Relaxed structures: CeRuAsO

Films of CeRuAsO with (101) faces were cut to different thicknesses. Each has the bulk's composition, and bare surfaces. The in-plane lattice was held at the bulk's, and all atoms relaxed.

The (101) surface of CeRuAsO (P4/nmm), 3.6 Å film, spin-polarized, relaxed in PBEsol:
8
Lattice="8.8913 0 0 0 4.0564 0 0 0 15.8657" pbc="T T F"
As 6.102 2.028 6.348
O 1.678 2.028 7.142
Ru 5.754 0 7.488
Ce 0.685 0 7.613
Ce 3.58 2.028 8.253
Ru 7.402 2.028 8.378
O 2.587 0 8.724
As 7.054 0 9.518

The (101) surface of CeRuAsO (P4/nmm), 7.2 Å film, spin-polarized, relaxed in PBEsol:
16
Lattice="8.8913 0 0 0 4.0564 0 0 0 19.4754" pbc="T T F"
Ce 1.641 0 6.818
O 2.454 2.028 7.048
Ru 7.159 0 7.191
As 8.245 2.028 7.533
As 4.97 0 8.218
Ru 6.161 2.028 8.849
O 1.703 0 8.932
Ce 2.825 2.028 9.507
Ce 8.48 0 9.968
O 0.711 2.028 10.543
Ru 5.145 0 10.626
As 6.336 2.028 11.257
As 3.06 0 11.942
Ru 4.146 2.028 12.284
O 8.852 0 12.427
Ce 0.773 2.028 12.657

The (101) surface of CeRuAsO (P4/nmm), 10.8 Å film, spin-polarized, relaxed in PBEsol:
24
Lattice="8.8913 0 0 0 4.0564 0 0 0 23.085" pbc="T T F"
Ce 1.587 0 6.813
O 2.407 2.028 7.044
Ru 7.187 0 7.176
As 8.255 2.028 7.628
As 4.967 0 8.159
Ru 6.138 2.028 8.801
O 1.717 0 8.958
Ce 2.769 2.028 9.474
Ce 8.568 0 10.104
Ru 5.166 0 10.593
O 0.776 2.028 10.681
As 6.313 2.028 11.178
As 3.142 0 11.907
O 8.679 0 12.404
Ru 4.289 2.028 12.492
Ce 0.887 2.028 12.981
Ce 6.686 0 13.611
O 7.738 2.028 14.127
Ru 3.316 0 14.284
As 4.488 2.028 14.926
As 1.2 0 15.457
Ru 2.268 2.028 15.909
O 7.048 0 16.041
Ce 7.868 2.028 16.272
